Relaxed structures: NaH3Co2Mo2O10

In NaH3Co2Mo2O10, one O atom in 20 (next to 1 Mo) was replaced by N or F. All runs used one cell of 36 atoms, in which the atoms and the lattice relaxed.

NaH3Co2Mo2O10 (C2/m), spin-polarized, relaxed in HSE06:
{"group": "C2/m", "cell": {"a": 9.286, "b": 6.403, "c": 7.667, "beta": 115.82}, "sites": [["Co", "4f", 0.25, 0.25, 0.5], ["H", "2c", 0, 0, 0.5], ["H", "4i", 0.1783, 0, 0.7188], ["Mo", "4i", 0.0809, 0.5, 0.7861], ["Na", "2a", 0, 0, 0], ["O", "4i", 0.145, 0, 0.5795], ["O", "4i", 0.1708, 0.5, 0.6193], ["O", "4i", 0.2352, 0.5, 0.0153], ["O", "8j", 0.0387, 0.2775, 0.2438]]}

NaH3Co2Mo2O10 (C2/m), spin-polarized, relaxed in PBEsol:
{"group": "C2/m", "cell": {"a": 9.279, "b": 6.204, "c": 7.565, "beta": 116.34}, "sites": [["Co", "4f", 0.25, 0.25, 0.5], ["H", "2c", 0, 0, 0.5], ["H", "4i", 0.1834, 0, 0.7299], ["Mo", "4i", 0.0793, 0.5, 0.7844], ["Na", "2a", 0, 0, 0], ["O", "4i", 0.1466, 0, 0.5841], ["O", "4i", 0.1695, 0.5, 0.6128], ["O", "4i", 0.2372, 0.5, 0.0212], ["O", "8j", 0.0429, 0.2693, 0.2465]]}

N substituting for O (next to 1 Mo) in NaH3Co2Mo2O10 (C2/m), 1 in 20, spin-polarized, relaxed in HSE06:
36
Lattice="-0.0141 -6.4026 -0.0242 -1.22 3.1723 -6.8535 9.3594 0.0216 0.0536" pbc="T T T"
O 5.486 -3.136 -6.753
O 0.956 -0.061 -6.736
Mo 1.988 -3.198 -5.379
Mo 6.599 0.008 -5.334
O 7.598 -1.421 -5.162
O 7.608 1.432 -5.162
O 3.004 -1.761 -5.147
N 3.055 1.767 -5.051
H 5.478 -3.2 -4.992
H 0.751 -0.018 -4.891
O 0.561 -3.209 -4.274
O 5.21 0.011 -4.141
O 5.335 -3.227 -4.022
O 0.553 -0.018 -3.942
Co -0.607 -4.812 -3.456
H 6.271 -3.228 -3.548
Co 3.99 1.592 -3.526
Co -0.606 -1.626 -3.438
Co 4.058 -1.615 -3.404
H 1.861 -0.007 -3.242
O 7.573 -3.202 -2.867
O 2.8 0.002 -2.783
O 2.962 -3.227 -2.592
O 7.569 0.008 -2.538
H 7.387 -3.195 -1.916
O 5.069 -4.964 -1.812
H 2.673 0.01 -1.802
O 0.516 -4.647 -1.665
O 0.523 -1.797 -1.654
O 5.158 -1.429 -1.676
Mo 1.524 -3.225 -1.465
Mo 6.124 0.031 -1.483
O 2.617 -0.023 -0.124
Na 4.655 -3.207 -0.02
O 7.118 -3.162 -0.043
Na 0.027 -0.004 -0.005

N substituting for O (next to 1 Mo) in NaH3Co2Mo2O10 (C2/m), 1 in 20, spin-polarized, relaxed in PBEsol:
36
Lattice="-0.0167 -6.2671 -0.0133 -1.2095 3.1159 -6.7221 9.3157 0.0249 0.0474" pbc="T T T"
O 5.537 -3.103 -6.591
O 0.902 -0.059 -6.565
Mo 1.972 -3.107 -5.265
Mo 6.609 0.013 -5.201
H 5.443 -3.118 -4.957
O 3.04 -1.659 -5.032
O 7.629 -1.431 -5.03
O 7.635 1.456 -5.027
N 3.013 1.729 -4.997
H 0.744 -0.011 -4.876
O 0.546 -3.136 -4.069
O 5.299 -3.129 -3.959
O 5.187 0.002 -4.036
O 0.552 -0.014 -3.897
H 6.248 -3.132 -3.468
Co 3.976 1.57 -3.453
Co -0.595 -4.689 -3.392
Co -0.589 -1.599 -3.364
Co 4.026 -1.572 -3.357
H 1.842 -0.013 -3.199
O 7.524 -3.122 -2.778
O 2.792 -0.012 -2.723
O 7.557 0.022 -2.577
O 2.967 -3.12 -2.54
H 7.346 -3.122 -1.799
O 5.055 -4.824 -1.716
O 0.46 -4.588 -1.667
O 5.114 -1.44 -1.671
H 2.66 -0.006 -1.709
O 0.455 -1.708 -1.634
Mo 1.483 -3.149 -1.456
Mo 6.113 0.021 -1.469
O 2.541 -0.012 -0.162
O 7.132 -3.103 -0.071
Na 4.623 -3.128 -0.016
Na 0.02 0.001 -0.005

N substituting for O (next to 1 Mo) in NaH3Co2Mo2O10 (C2/m), 1 in 20, spin-polarized, relaxed in r2SCAN:
36
Lattice="-0.0146 -6.3202 -0.0175 -1.2253 3.1384 -6.811 9.3225 0.0221 0.0674" pbc="T T T"
O 5.509 -3.105 -6.681
O 0.923 -0.065 -6.675
Mo 1.962 -3.141 -5.34
Mo 6.588 0.009 -5.274
O 3.008 -1.697 -5.107
O 7.603 -1.431 -5.106
O 7.61 1.448 -5.102
H 5.467 -3.15 -4.967
N 3.023 1.74 -5.039
H 0.748 -0.013 -4.892
O 0.541 -3.154 -4.177
O 5.19 0.003 -4.078
O 5.313 -3.172 -3.992
O 0.546 -0.013 -3.938
H 6.243 -3.174 -3.508
Co 3.972 1.577 -3.5
Co -0.61 -4.74 -3.439
Co -0.602 -1.604 -3.41
Co 4.036 -1.59 -3.38
H 1.849 -0.011 -3.218
O 7.533 -3.156 -2.81
O 2.782 -0.004 -2.752
O 2.948 -3.165 -2.578
O 7.551 0.011 -2.557
H 7.344 -3.153 -1.854
O 5.047 -4.876 -1.754
H 2.646 0.005 -1.765
O 0.47 -4.615 -1.67
O 5.126 -1.442 -1.655
O 0.471 -1.74 -1.638
Mo 1.49 -3.18 -1.46
Mo 6.109 0.025 -1.463
O 2.552 -0.019 -0.137
Na 4.629 -3.169 -0.02
O 7.1 -3.125 -0.037
Na 0.016 -0.001 -0.01

F substituting for O (next to 1 Mo) in NaH3Co2Mo2O10 (C2/m), 1 in 20, spin-polarized, relaxed in HSE06:
36
Lattice="0.012 -6.3905 -0.0011 -1.3036 3.1961 -6.9308 9.375 -0.0189 0.1486" pbc="T T T"
O 0.793 0.006 -6.781
O 5.583 3.132 -6.74
Mo 1.836 -3.051 -5.503
Mo 6.63 -0.016 -5.313
O 2.962 -1.732 -5.188
F 2.844 1.689 -5.201
O 7.625 -1.45 -5.077
H 0.774 0.026 -5.076
O 7.64 1.405 -5.082
H 5.38 -3.229 -4.85
O 0.48 -3.198 -4.212
O 5.223 0.008 -4.198
O 0.639 0.007 -4.101
O 5.178 -3.222 -3.904
H 1.556 0.01 -3.635
Co -0.594 -4.774 -3.482
Co -0.605 -1.623 -3.492
Co 4.023 -1.608 -3.386
Co 4.101 -4.818 -3.308
H 6.551 -3.217 -3.155
O 2.882 0.012 -2.868
O 7.463 -3.219 -2.695
O 2.882 -3.23 -2.541
O 7.616 -0.033 -2.548
H 2.638 0.015 -1.93
O 0.437 -4.62 -1.685
H 7.322 -3.222 -1.723
O 0.464 -1.774 -1.708
O 5.188 -1.447 -1.58
O 5.23 -4.992 -1.549
Mo 1.459 -3.205 -1.456
Mo 6.22 -0.04 -1.388
O 2.345 -6.327 -0.086
Na 4.737 -3.233 0.032
O 7.291 -3.216 0.019
Na 9.331 -0.035 0.146

F substituting for O (next to 1 Mo) in NaH3Co2Mo2O10 (C2/m), 1 in 20, spin-polarized, relaxed in r2SCAN:
36
Lattice="0.0335 -6.2809 -0.0308 -1.3063 3.1134 -6.8417 9.3932 -0.0495 0.1325" pbc="T T T"
O 0.877 -0.099 -6.703
O 5.593 3.015 -6.634
Mo 1.875 -3.087 -5.395
Mo 6.638 -0.047 -5.275
F 2.976 1.6 -5.212
O 2.988 -1.725 -5.127
O 7.645 -1.484 -5.036
H 0.805 -0.017 -5.011
O 7.669 1.384 -5.043
H 5.407 -3.2 -4.867
O 0.463 -3.072 -4.193
O 5.226 -0.023 -4.139
O 0.658 0.013 -4.035
O 5.209 -3.19 -3.913
H 1.578 0.004 -3.557
Co -0.595 -4.673 -3.487
Co -0.627 -1.579 -3.416
Co 4.04 -1.608 -3.372
Co 4.147 -4.768 -3.306
H 6.545 -3.182 -3.182
O 2.891 -0.01 -2.82
O 7.46 -3.182 -2.706
O 2.875 -3.213 -2.627
O 7.626 -0.053 -2.544
H 2.666 -0.019 -1.872
O 0.438 -4.584 -1.707
H 7.309 -3.2 -1.73
O 0.485 -1.726 -1.674
O 5.228 -4.902 -1.559
O 5.166 -1.486 -1.587
Mo 1.49 -3.173 -1.461
Mo 6.212 -0.069 -1.381
O 2.397 -0.065 -0.071
Na 4.754 -3.206 0.022
O 7.285 -3.179 -0.043
Na 9.361 -0.049 0.129
